Relaxed structures: Fe5Si

Films of Fe5Si with (11-20) faces were cut to different thicknesses. Each has the bulk's composition, and bare surfaces. The in-plane lattice was held at the bulk's, and all atoms relaxed.

The (11-20) surface of Fe5Si (P-3m1), 3.9 Å film, spin-polarized, relaxed in PBEsol:
12
Lattice="4.813 0 0 0 6.7991 0 0 0 14.9627" pbc="T T F"
Fe 3.965 1.143 6.516
Fe 1.556 1.155 6.502
Si 2.406 3.4 6.505
Fe 3.257 5.644 6.502
Fe 0.848 5.656 6.516
Fe 0 3.4 6.558
Fe 0 0 8.404
Fe 0.848 2.257 8.447
Fe 3.965 4.542 8.447
Si 2.406 0 8.458
Fe 3.257 2.245 8.461
Fe 1.556 4.554 8.461

The (11-20) surface of Fe5Si (P-3m1), 5.9 Å film, spin-polarized, relaxed in PBEsol:
18
Lattice="4.813 0 0 0 6.7991 0 0 0 16.9254" pbc="T T F"
Fe 3.977 1.147 6.52
Fe 1.55 1.156 6.509
Fe 0 3.4 6.483
Si 2.406 3.4 6.469
Fe 3.263 5.643 6.509
Fe 0.836 5.652 6.52
Fe 0 0 8.463
Si 2.406 0 8.463
Fe 0.809 2.279 8.463
Fe 3.203 2.264 8.463
Fe 1.61 4.535 8.463
Fe 4.004 4.52 8.463
Fe 3.977 1.147 10.405
Fe 1.55 1.156 10.417
Fe 0 3.4 10.442
Fe 3.263 5.643 10.417
Fe 0.836 5.652 10.405
Si 2.406 3.4 10.457

The (11-20) surface of Fe5Si (P-3m1), 7.9 Å film, spin-polarized, relaxed in PBEsol:
24
Lattice="4.813 0 0 0 6.7991 0 0 0 18.8881" pbc="T T F"
Fe 3.975 1.143 6.514
Fe 1.547 1.16 6.512
Fe 0 3.4 6.484
Si 2.406 3.4 6.479
Fe 3.266 5.639 6.512
Fe 0.838 5.656 6.514
Fe 0 0 8.438
Si 2.406 0 8.457
Fe 0.809 2.273 8.463
Fe 3.213 2.267 8.461
Fe 1.6 4.532 8.461
Fe 4.004 4.526 8.463
Fe 1.6 1.132 10.428
Fe 4.004 1.126 10.426
Si 2.406 3.4 10.431
Fe 0.809 5.673 10.426
Fe 3.213 5.667 10.428
Fe 0 3.4 10.45
Fe 0 0 12.404
Si 2.406 0 12.409
Fe 3.266 2.239 12.376
Fe 0.838 2.256 12.374
Fe 3.975 4.543 12.374
Fe 1.547 4.56 12.376
